Relaxed structures: Au4Cu2Zn3

Films of Au4Cu2Zn3 with (001) faces were cut to different thicknesses. Each has the bulk's composition, and bare surfaces. Indices refer to the conventional cell of the ordered crystal (C2/m). The in-plane lattice was held at the bulk's, and all atoms relaxed.

The (001) surface of Au4Cu2Zn3 (C2/m), 5.9 Å film, relaxed in r2SCAN:
9
Lattice="6.2751 0.0179 0 -1.1449 3.5957 0 0 0 16.744" pbc="T T F"
Au 3.8 1.21 6.545
Au 1.161 2.35 6.52
Zn 5.03 3.582 6.509
Zn 1.865 0.594 8.372
Cu 5.627 1.792 8.359
Cu 3.233 3.009 8.385
Zn 3.83 1.219 10.235
Au 1.424 2.433 10.224
Au 5.059 3.591 10.198

The (001) surface of Au4Cu2Zn3 (C2/m), 5.9 Å film, relaxed in PBEsol:
9
Lattice="6.2235 0.0002 0 -1.1456 3.598 0 0 0 16.744" pbc="T T F"
Au 1.165 2.352 6.536
Zn 4.988 3.569 6.524
Au 3.77 1.2 6.557
Zn 1.848 0.588 8.372
Cu 5.584 1.778 8.363
Cu 3.189 2.997 8.381
Zn 3.786 1.205 10.22
Au 1.384 2.422 10.208
Au 5.003 3.574 10.187

The (001) surface of Au4Cu2Zn3 (C2/m), 11.8 Å film, relaxed in r2SCAN:
18
Lattice="6.2751 0.0179 0 -1.1449 3.5957 0 0 0 22.6494" pbc="T T F"
Au 3.766 1.199 6.487
Au 1.131 2.34 6.487
Zn 4.992 3.57 6.506
Zn 1.821 0.58 8.327
Cu 5.591 1.78 8.346
Cu 3.193 2.997 8.341
Au 1.39 2.423 10.2
Au 5.005 3.574 10.208
Zn 3.807 1.212 10.259
Zn 1.787 0.569 12.39
Au -0.556 1.803 12.442
Au 3.059 2.954 12.45
Cu 0.003 0.001 14.304
Zn 3.773 1.201 14.323
Cu 1.257 2.38 14.308
Zn -0.543 1.807 16.144
Au 1.828 0.582 16.163
Au 3.318 3.037 16.162

The (001) surface of Au4Cu2Zn3 (C2/m), 11.8 Å film, relaxed in PBEsol:
18
Lattice="6.2235 0.0002 0 -1.1456 3.598 0 0 0 22.6494" pbc="T T F"
Au 3.743 1.192 6.539
Au 1.142 2.345 6.541
Zn 4.955 3.559 6.553
Zn 1.807 0.575 8.364
Cu 5.558 1.77 8.383
Cu 3.154 2.985 8.371
Au 1.357 2.413 10.224
Au 4.95 3.557 10.231
Zn 3.767 1.199 10.269
Zn 1.776 0.566 12.381
Au -0.552 1.806 12.419
Au 3.04 2.949 12.426
Zn 3.736 1.19 14.286
Cu 1.244 2.377 14.278
Cu 5.063 3.593 14.266
Au 1.8 0.573 16.11
Zn -0.558 1.804 16.096
Au 3.255 3.018 16.109

The (001) surface of Au4Cu2Zn3 (C2/m), 17.7 Å film, relaxed in r2SCAN:
27
Lattice="6.2751 0.0179 0 -1.1449 3.5957 0 0 0 28.5549" pbc="T T F"
Au 3.758 1.197 6.457
Au 1.123 2.338 6.451
Zn 4.981 3.566 6.487
Zn 1.81 0.576 8.292
Cu 5.586 1.779 8.306
Cu 3.176 2.991 8.305
Zn 3.791 1.207 10.215
Au 1.376 2.418 10.155
Au 4.991 3.569 10.158
Zn 1.763 0.561 12.392
Au -0.568 1.799 12.376
Au 3.041 2.948 12.399
Zn 3.729 1.187 14.277
Cu 1.235 2.373 14.295
Cu 5.078 3.597 14.26
Au 1.752 0.558 16.179
Zn 5.695 1.813 16.163
Au 3.273 3.022 16.156
Zn 3.668 1.168 18.34
Au 1.323 2.401 18.397
Au 4.937 3.552 18.4
Cu 1.873 0.596 20.249
Cu 3.138 2.979 20.249
Zn 5.648 1.798 20.263
Au 0.06 0.019 22.104
Au 3.701 1.178 22.098
Zn 1.333 2.405 22.068

The (001) surface of Au4Cu2Zn3 (C2/m), 17.7 Å film, relaxed in PBEsol:
27
Lattice="6.2235 0.0002 0 -1.1456 3.598 0 0 0 28.5549" pbc="T T F"
Au 3.732 1.188 6.542
Au 1.132 2.342 6.538
Zn 4.942 3.555 6.571
Zn 1.796 0.572 8.364
Cu 5.549 1.767 8.38
Cu 3.14 2.981 8.371
Au 1.346 2.41 10.215
Au 4.938 3.554 10.219
Zn 3.753 1.195 10.266
Zn 1.757 0.559 12.408
Au -0.563 1.802 12.394
Au 3.026 2.945 12.411
Zn 3.695 1.177 14.277
Cu 1.229 2.373 14.298
Cu 5.016 3.578 14.257
Zn 5.634 1.794 16.147
Au 3.219 3.006 16.143
Au 1.73 0.551 16.16
Zn 3.638 1.158 18.289
Au 1.307 2.397 18.336
Au 4.899 3.541 18.339
Cu 1.841 0.586 20.175
Zn 5.594 1.781 20.191
Cu 3.105 2.97 20.184
Au 0.035 0.011 22.017
Au 3.659 1.165 22.013
Zn 1.303 2.396 21.984
